Relaxed structures: InGa2AlSb4

A uniaxial stress strained InGa2AlSb4 along [110]. Positive strain is tensile. The atoms and the rest of the lattice relaxed, so that the only stress is the imposed one.

InGa2AlSb4 (I-4), relaxed in r2SCAN+SOC:
{"group": "I-4", "cell": {"a": 6.252, "c": 12.47}, "sites": [["Al", "2d", 0, 0.5, 0.75], ["Ga", "2a", 0, 0, 0], ["Ga", "2c", 0, 0.5, 0.25], ["In", "2b", 0, 0, 0.5], ["Sb", "8g", 0.2378, 0.7603, 0.129]]}

InGa2AlSb4 (I-4), +1% uniaxial strain along [110], relaxed in r2SCAN:
{"group": "C2", "cell": {"a": 8.84, "b": 12.413, "c": 6.283, "beta": 134.71}, "sites": [["Al", "2b", 0, 0.2496, 0.5], ["Ga", "2a", 0, 0.9997, 0], ["Ga", "2b", 0, 0.7497, 0.5], ["In", "2a", 0, 0.4994, 0], ["Sb", "4c", 0.2378, 0.8714, 0.4773], ["Sb", "4c", 0.2398, 0.1294, 0.0021]]}

InGa2AlSb4 (I-4), +1% uniaxial strain along [110], relaxed in PBEsol:
{"group": "C2", "cell": {"a": 8.803, "b": 12.357, "c": 6.257, "beta": 134.7}, "sites": [["Al", "2b", 0, 0.2495, 0.5], ["Ga", "2a", 0, 0.9997, 0], ["Ga", "2b", 0, 0.7497, 0.5], ["In", "2a", 0, 0.4995, 0], ["Sb", "4c", 0.2377, 0.8715, 0.4776], ["Sb", "4c", 0.2401, 0.1293, 0.0026]]}

InGa2AlSb4 (I-4), +1% uniaxial strain along [110], relaxed in r2SCAN+SOC:
{"group": "C2", "cell": {"a": 8.839, "b": 12.413, "c": 6.283, "beta": 134.71}, "sites": [["Al", "2b", 0, 0.2496, 0.5], ["Ga", "2a", 0, 0.9997, 0], ["Ga", "2b", 0, 0.7497, 0.5], ["In", "2a", 0, 0.4994, 0], ["Sb", "4c", 0.2378, 0.8714, 0.4774], ["Sb", "4c", 0.2399, 0.1294, 0.002]]}

InGa2AlSb4 (I-4), +1% uniaxial strain along [110], relaxed in HSE06:
{"group": "C2", "cell": {"a": 8.838, "b": 12.417, "c": 6.282, "beta": 134.71}, "sites": [["Al", "2b", 0, 0.2496, 0.5], ["Ga", "2a", 0, 0.9997, 0], ["Ga", "2b", 0, 0.7497, 0.5], ["In", "2a", 0, 0.4994, 0], ["Sb", "4c", 0.2386, 0.8714, 0.4783], ["Sb", "4c", 0.24, 0.1293, 0.0014]]}

InGa2AlSb4 (I-4), +2% uniaxial strain along [110], relaxed in r2SCAN:
{"group": "C2", "cell": {"a": 8.838, "b": 12.356, "c": 6.314, "beta": 134.42}, "sites": [["Al", "2b", 0, 0.2492, 0.5], ["Ga", "2a", 0, 0.9995, 0], ["Ga", "2b", 0, 0.7495, 0.5], ["In", "2a", 0, 0.4989, 0], ["Sb", "4c", 0.2378, 0.8717, 0.4773], ["Sb", "4c", 0.2399, 0.1298, 0.0022]]}

InGa2AlSb4 (I-4), +2% uniaxial strain along [110], relaxed in PBEsol:
{"group": "C2", "cell": {"a": 8.801, "b": 12.297, "c": 6.288, "beta": 134.41}, "sites": [["Al", "2b", 0, 0.249, 0.5], ["Ga", "2a", 0, 0.9994, 0], ["Ga", "2b", 0, 0.7495, 0.5], ["In", "2a", 0, 0.4989, 0], ["Sb", "4c", 0.2378, 0.8718, 0.4776], ["Sb", "4c", 0.2403, 0.1298, 0.0027]]}

InGa2AlSb4 (I-4), +2% uniaxial strain along [110], relaxed in r2SCAN+SOC:
{"group": "C2", "cell": {"a": 8.837, "b": 12.356, "c": 6.313, "beta": 134.42}, "sites": [["Al", "2b", 0, 0.2492, 0.5], ["Ga", "2a", 0, 0.9995, 0], ["Ga", "2b", 0, 0.7495, 0.5], ["In", "2a", 0, 0.4989, 0], ["Sb", "4c", 0.2379, 0.8717, 0.4774], ["Sb", "4c", 0.24, 0.1298, 0.0021]]}

InGa2AlSb4 (I-4), +2% uniaxial strain along [110], relaxed in HSE06:
{"group": "C2", "cell": {"a": 8.836, "b": 12.36, "c": 6.312, "beta": 134.42}, "sites": [["Al", "2b", 0, 0.2492, 0.5], ["Ga", "2a", 0, 0.9995, 0], ["Ga", "2b", 0, 0.7495, 0.5], ["In", "2a", 0, 0.4989, 0], ["Sb", "4c", 0.2386, 0.8718, 0.4783], ["Sb", "4c", 0.2401, 0.1297, 0.0015]]}

InGa2AlSb4 (I-4), +3% uniaxial strain along [110], relaxed in r2SCAN:
{"group": "C2", "cell": {"a": 8.836, "b": 12.297, "c": 6.345, "beta": 134.13}, "sites": [["Al", "2b", 0, 0.2487, 0.5], ["Ga", "2a", 0, 0.9992, 0], ["Ga", "2b", 0, 0.7492, 0.5], ["In", "2a", 0, 0.4984, 0], ["Sb", "4c", 0.2379, 0.8721, 0.4773], ["Sb", "4c", 0.24, 0.1302, 0.0023]]}

InGa2AlSb4 (I-4), +3% uniaxial strain along [110], relaxed in PBEsol:
{"group": "C2", "cell": {"a": 8.799, "b": 12.235, "c": 6.319, "beta": 134.13}, "sites": [["Al", "2b", 0, 0.2486, 0.5], ["Ga", "2a", 0, 0.999, 0], ["Ga", "2b", 0, 0.7492, 0.5], ["In", "2a", 0, 0.4984, 0], ["Sb", "4c", 0.2379, 0.8722, 0.4777], ["Sb", "4c", 0.2404, 0.1302, 0.0028]]}

InGa2AlSb4 (I-4), +3% uniaxial strain along [110], relaxed in r2SCAN+SOC:
{"group": "C2", "cell": {"a": 8.835, "b": 12.297, "c": 6.344, "beta": 134.13}, "sites": [["Al", "2b", 0, 0.2487, 0.5], ["Ga", "2a", 0, 0.9992, 0], ["Ga", "2b", 0, 0.7492, 0.5], ["In", "2a", 0, 0.4984, 0], ["Sb", "4c", 0.238, 0.8721, 0.4774], ["Sb", "4c", 0.2401, 0.1301, 0.0022]]}

InGa2AlSb4 (I-4), +3% uniaxial strain along [110], relaxed in HSE06:
{"group": "C2", "cell": {"a": 8.834, "b": 12.303, "c": 6.343, "beta": 134.13}, "sites": [["Al", "2b", 0, 0.2488, 0.5], ["Ga", "2a", 0, 0.9992, 0], ["Ga", "2b", 0, 0.7492, 0.5], ["In", "2a", 0, 0.4984, 0], ["Sb", "4c", 0.2387, 0.8721, 0.4783], ["Sb", "4c", 0.2401, 0.1301, 0.0016]]}

InGa2AlSb4 (I-4), +3% uniaxial strain along [110], other dimensions held, relaxed in r2SCAN:
{"group": "C2", "cell": {"a": 8.843, "b": 12.47, "c": 6.347, "beta": 134.15}, "sites": [["Al", "2b", 0, 0.2512, 0.5], ["Ga", "2a", 0, 0.0007, 0], ["Ga", "2b", 0, 0.7507, 0.5], ["In", "2a", 0, 0.5015, 0], ["Sb", "4c", 0.2379, 0.87, 0.9979], ["Sb", "4c", 0.2395, 0.128, 0.4775]]}

InGa2AlSb4 (I-4), +3% uniaxial strain along [110], other dimensions held, relaxed in PBEsol:
{"group": "C2", "cell": {"a": 8.807, "b": 12.418, "c": 6.321, "beta": 134.15}, "sites": [["Al", "2b", 0, 0.2513, 0.5], ["Ga", "2a", 0, 0.0009, 0], ["Ga", "2b", 0, 0.7507, 0.5], ["In", "2a", 0, 0.5015, 0], ["Sb", "4c", 0.2377, 0.87, 0.9973], ["Sb", "4c", 0.2398, 0.1278, 0.4778]]}

InGa2AlSb4 (I-4), +3% uniaxial strain along [110], other dimensions held, relaxed in r2SCAN+SOC:
{"group": "C2", "cell": {"a": 8.842, "b": 12.47, "c": 6.347, "beta": 134.15}, "sites": [["Al", "2b", 0, 0.2512, 0.5], ["Ga", "2a", 0, 0.0007, 0], ["Ga", "2b", 0, 0.7507, 0.5], ["In", "2a", 0, 0.5015, 0], ["Sb", "4c", 0.238, 0.87, 0.9979], ["Sb", "4c", 0.2395, 0.1279, 0.4776]]}

InGa2AlSb4 (I-4), +3% uniaxial strain along [110], other dimensions held, relaxed in HSE06:
{"group": "C2", "cell": {"a": 8.84, "b": 12.473, "c": 6.346, "beta": 134.15}, "sites": [["Al", "2b", 0, 0.2511, 0.5], ["Ga", "2a", 0, 0.0007, 0], ["Ga", "2b", 0, 0.7507, 0.5], ["In", "2a", 0, 0.5015, 0], ["Sb", "4c", 0.2388, 0.8701, 0.9986], ["Sb", "4c", 0.2396, 0.1279, 0.4785]]}
